Relaxed structures from a DFT study of interstitial Cu in WSe2 (P63/mmc)

They can include metastable forms and reference structures, such as a clean host or a free molecule. Learned potentials proposed many of the starting structures, and made any amorphous part.

A periodic cell (CuSe36W18, charge -1), relaxed in HSE06:
55
Lattice="9.9001 0 0 4.95 8.5737 0 0 0 13.1509" pbc="T T T"
Cu 14.835 8.563 0.007
Se 1.649 0.955 1.68
Se 4.957 0.968 1.688
Se 8.261 0.95 1.683
Se 3.318 3.813 1.693
Se 6.587 3.809 1.704
Se 9.901 3.816 1.686
Se 4.947 6.688 1.677
Se 8.249 6.671 1.691
Se 11.546 6.671 1.699
W 9.899 1.906 3.341
W 11.556 4.743 3.339
W 8.242 4.756 3.341
W 6.594 7.626 3.342
W 9.884 7.64 3.342
W 13.202 7.626 3.348
W 3.318 1.914 3.363
W 6.59 1.904 3.367
W 4.945 4.77 3.373
Se 1.653 0.961 4.995
Se 4.954 0.955 5.012
Se 8.259 0.958 5.003
Se 3.308 3.817 5.013
Se 6.597 3.816 5.006
Se 9.901 3.817 4.989
Se 4.955 6.687 5.006
Se 8.251 6.668 4.991
Se 11.54 6.666 4.985
Se 9.895 1.887 8.138
Se 8.253 4.759 8.139
Se 11.541 4.755 8.132
Se 6.59 7.615 8.142
Se 9.896 7.619 8.132
Se 13.198 7.613 8.149
Se 3.31 1.909 8.159
Se 6.599 1.906 8.152
Se 4.949 4.758 8.155
W 1.648 0.948 9.796
W 4.966 0.935 9.801
W 8.256 0.949 9.802
W 3.294 3.831 9.805
W 6.608 3.818 9.803
W 9.905 3.802 9.772
W 4.951 6.668 9.803
W 8.259 6.67 9.777
W 11.531 6.659 9.781
Se 3.304 1.904 11.444
Se 8.263 4.764 11.44
Se 6.601 1.904 11.453
Se 9.905 1.881 11.469
Se 4.95 4.758 11.458
Se 11.531 4.76 11.45
Se 6.59 7.627 11.46
Se 9.893 7.606 11.455
Se 13.197 7.619 11.461

A periodic cell (CuSe36W18, charge +1), relaxed in DD-RSH-CAM:
55
Lattice="9.9001 0 0 4.95 8.5737 0 0 0 13.1509" pbc="T T T"
Cu 3.295 1.864 0.483
Se 1.542 0.856 1.693
Se 5.058 0.86 1.688
Se 8.25 0.922 1.697
Se 6.611 3.782 1.688
Se 9.895 3.781 1.686
Se 3.304 3.898 1.688
Se 4.954 6.631 1.696
Se 8.252 6.627 1.685
Se 11.55 6.633 1.692
W 3.295 1.865 3.292
W 8.249 4.726 3.345
W 13.194 7.58 3.35
W 6.612 1.884 3.355
W 9.878 1.882 3.356
W 4.969 4.728 3.354
W 11.526 4.731 3.351
W 6.601 7.558 3.355
W 9.893 7.56 3.351
Se 1.67 0.928 4.973
Se 4.932 0.928 4.971
Se 8.249 0.917 5.011
Se 3.301 3.753 4.971
Se 6.611 3.781 5.014
Se 9.898 3.78 5.013
Se 4.95 6.632 5.011
Se 8.253 6.629 5.013
Se 11.55 6.632 5.011
Se 3.3 1.905 8.176
Se 6.61 1.908 8.159
Se 9.887 1.906 8.159
Se 4.958 4.769 8.159
Se 8.25 4.763 8.18
Se 11.54 4.77 8.158
Se 6.594 7.608 8.158
Se 9.902 7.608 8.157
Se 13.197 7.619 8.178
W 1.621 0.936 9.801
W 4.989 0.934 9.802
W 8.254 0.961 9.826
W 6.599 3.811 9.824
W 9.912 3.809 9.824
W 3.303 3.856 9.804
W 4.959 6.668 9.826
W 8.254 6.681 9.824
W 11.547 6.668 9.825
Se 3.3 1.904 11.357
Se 6.6 1.901 11.479
Se 9.898 1.899 11.478
Se 4.949 4.764 11.48
Se 8.25 4.763 11.476
Se 11.548 4.765 11.481
Se 6.595 7.62 11.478
Se 9.902 7.617 11.48
Se 13.197 7.618 11.478

A periodic cell (CuSe36W18, net moment 1 μB), relaxed in DD-RSH-CAM:
55
Lattice="9.9001 0 0 4.95 8.5737 0 0 0 13.1509" pbc="T T T"
Cu 14.839 8.567 0.002
Se 1.655 0.959 1.694
Se 4.955 0.964 1.677
Se 8.253 0.958 1.695
Se 3.311 3.815 1.679
Se 6.594 3.813 1.683
Se 9.901 3.816 1.678
Se 4.951 6.678 1.691
Se 8.25 6.673 1.68
Se 11.55 6.673 1.683
W 3.313 1.913 3.346
W 6.588 1.908 3.349
W 9.898 1.911 3.345
W 8.244 4.76 3.333
W 11.552 4.754 3.332
W 6.601 7.622 3.346
W 9.892 7.631 3.333
W 13.195 7.621 3.348
W 4.945 4.761 3.351
Se 1.657 0.962 4.995
Se 4.954 0.957 4.999
Se 8.252 0.96 4.999
Se 3.306 3.817 4.999
Se 6.599 3.815 4.997
Se 9.902 3.821 4.989
Se 4.954 6.676 5
Se 8.257 6.669 4.99
Se 11.543 6.667 4.988
Se 9.896 1.898 8.143
Se 8.251 4.758 8.148
Se 11.544 4.757 8.145
Se 6.598 7.614 8.145
Se 9.896 7.616 8.145
Se 13.193 7.612 8.149
Se 3.307 1.907 8.157
Se 6.593 1.905 8.154
Se 4.948 4.753 8.155
W 4.959 0.943 9.811
W 1.655 0.953 9.796
W 8.249 0.953 9.798
W 3.298 3.82 9.813
W 6.606 3.814 9.811
W 9.905 3.812 9.794
W 4.952 6.663 9.799
W 8.261 6.666 9.796
W 11.536 6.66 9.798
Se 6.597 7.617 11.449
Se 13.194 7.614 11.448
Se 3.3 1.9 11.46
Se 6.6 1.901 11.464
Se 9.9 1.895 11.453
Se 4.949 4.759 11.466
Se 8.255 4.761 11.461
Se 11.539 4.758 11.466
Se 9.895 7.61 11.467

A periodic cell (CuSe36W18, charge -1), relaxed in DD-RSH-CAM:
55
Lattice="9.9001 0 0 4.95 8.5737 0 0 0 13.1509" pbc="T T T"
Cu 14.837 8.565 0.005
Se 1.657 0.959 1.687
Se 4.957 0.969 1.681
Se 8.255 0.953 1.691
Se 3.319 3.813 1.685
Se 6.586 3.809 1.696
Se 9.9 3.815 1.682
Se 4.947 6.684 1.684
Se 8.249 6.671 1.687
Se 11.546 6.671 1.694
W 9.9 1.907 3.345
W 11.556 4.742 3.337
W 8.241 4.754 3.339
W 6.596 7.626 3.347
W 9.884 7.642 3.341
W 3.319 1.914 3.36
W 6.591 1.904 3.365
W 4.945 4.772 3.369
W 13.2 7.625 3.352
Se 1.654 0.962 5.003
Se 4.955 0.957 5.013
Se 8.259 0.959 5.009
Se 3.31 3.818 5.013
Se 6.595 3.815 5.006
Se 9.902 3.818 4.992
Se 4.956 6.686 5.013
Se 8.254 6.667 4.994
Se 11.538 6.664 4.989
Se 6.596 1.907 8.149
Se 9.895 1.887 8.131
Se 8.255 4.759 8.138
Se 11.539 4.755 8.132
Se 6.591 7.615 8.135
Se 9.895 7.617 8.131
Se 13.196 7.611 8.142
Se 3.312 1.911 8.155
Se 4.948 4.756 8.152
W 1.65 0.949 9.792
W 4.966 0.933 9.803
W 8.255 0.949 9.797
W 3.294 3.832 9.807
W 6.609 3.82 9.805
W 9.905 3.801 9.776
W 4.951 6.667 9.799
W 8.259 6.671 9.78
W 11.53 6.659 9.784
Se 3.305 1.903 11.45
Se 8.264 4.765 11.448
Se 6.601 1.903 11.457
Se 9.904 1.888 11.461
Se 4.95 4.759 11.462
Se 11.531 4.76 11.459
Se 6.595 7.623 11.453
Se 9.893 7.605 11.463
Se 13.192 7.615 11.454

A periodic cell (CuSe36W18, charge +1), relaxed in DD-RSH-CAM:
55
Lattice="9.9001 0 0 4.95 8.5737 0 0 0 13.1509" pbc="T T T"
Cu 13.233 7.645 0.473
Se 1.693 0.98 1.692
Se 4.978 0.979 1.69
Se 8.285 1.093 1.696
Se 3.335 3.825 1.69
Se 6.631 3.83 1.696
Se 9.937 3.829 1.7
Se 5.087 6.631 1.695
Se 11.478 6.628 1.697
Se 8.283 6.693 1.7
W 3.328 1.92 3.348
W 13.223 7.631 3.299
W 6.605 1.924 3.356
W 9.947 1.921 3.358
W 4.972 4.753 3.356
W 8.273 4.773 3.352
W 11.579 4.75 3.359
W 9.907 7.649 3.359
W 6.64 7.651 3.358
Se 1.693 0.978 5.015
Se 4.978 0.976 5.015
Se 8.283 0.953 4.975
Se 3.334 3.825 5.015
Se 6.633 3.83 5.014
Se 9.932 3.83 5.013
Se 4.966 6.699 4.975
Se 8.282 6.687 5.011
Se 11.601 6.698 4.976
Se 3.299 1.904 8.179
Se 6.587 1.912 8.154
Se 9.908 1.912 8.156
Se 4.95 4.747 8.155
Se 11.544 4.748 8.157
Se 8.246 4.759 8.177
Se 6.611 7.623 8.157
Se 9.885 7.621 8.158
Se 13.198 7.619 8.172
W 1.652 0.957 9.821
W 4.963 0.954 9.822
W 8.255 1.002 9.796
W 3.306 3.826 9.822
W 6.598 3.812 9.822
W 9.912 3.813 9.823
W 4.991 6.652 9.797
W 8.256 6.68 9.824
W 11.524 6.655 9.799
Se 13.2 7.62 11.349
Se 3.298 1.902 11.471
Se 6.598 1.904 11.476
Se 9.895 1.903 11.474
Se 4.95 4.759 11.476
Se 8.245 4.758 11.474
Se 11.544 4.76 11.476
Se 6.597 7.616 11.474
Se 9.897 7.614 11.475

A periodic cell (CuSe36W18, charge +1), relaxed in r2SCAN+rVV10:
55
Lattice="9.9001 0 0 4.95 8.5737 0 0 0 13.1509" pbc="T T T"
Cu 13.232 7.643 0.494
Se 1.693 0.98 1.671
Se 4.977 0.979 1.668
Se 8.286 1.094 1.663
Se 3.334 3.824 1.668
Se 6.631 3.83 1.677
Se 9.936 3.829 1.681
Se 5.088 6.631 1.663
Se 11.476 6.627 1.665
Se 8.283 6.693 1.681
W 3.329 1.921 3.336
W 6.606 1.923 3.343
W 9.948 1.92 3.345
W 4.971 4.755 3.343
W 8.274 4.774 3.341
W 11.582 4.752 3.346
W 13.224 7.632 3.285
W 6.639 7.653 3.345
W 9.91 7.652 3.346
Se 1.692 0.977 5.011
Se 4.979 0.976 5.011
Se 8.283 0.951 4.971
Se 3.334 3.826 5.012
Se 6.631 3.829 5.009
Se 9.932 3.829 5.008
Se 4.965 6.699 4.97
Se 8.282 6.687 5.007
Se 11.602 6.699 4.971
Se 3.299 1.904 8.18
Se 6.59 1.91 8.158
Se 9.905 1.91 8.159
Se 4.95 4.751 8.159
Se 8.247 4.76 8.178
Se 11.544 4.752 8.161
Se 6.607 7.622 8.161
Se 9.889 7.62 8.162
Se 13.198 7.619 8.183
W 1.651 0.955 9.831
W 4.963 0.953 9.832
W 8.254 1 9.814
W 3.305 3.826 9.832
W 6.598 3.811 9.832
W 9.911 3.812 9.834
W 4.989 6.651 9.815
W 8.255 6.679 9.834
W 11.523 6.654 9.817
Se 13.2 7.621 11.388
Se 3.298 1.903 11.49
Se 6.597 1.906 11.497
Se 9.898 1.905 11.495
Se 4.951 4.757 11.498
Se 8.246 4.758 11.493
Se 11.544 4.758 11.497
Se 6.599 7.617 11.494
Se 9.895 7.616 11.496
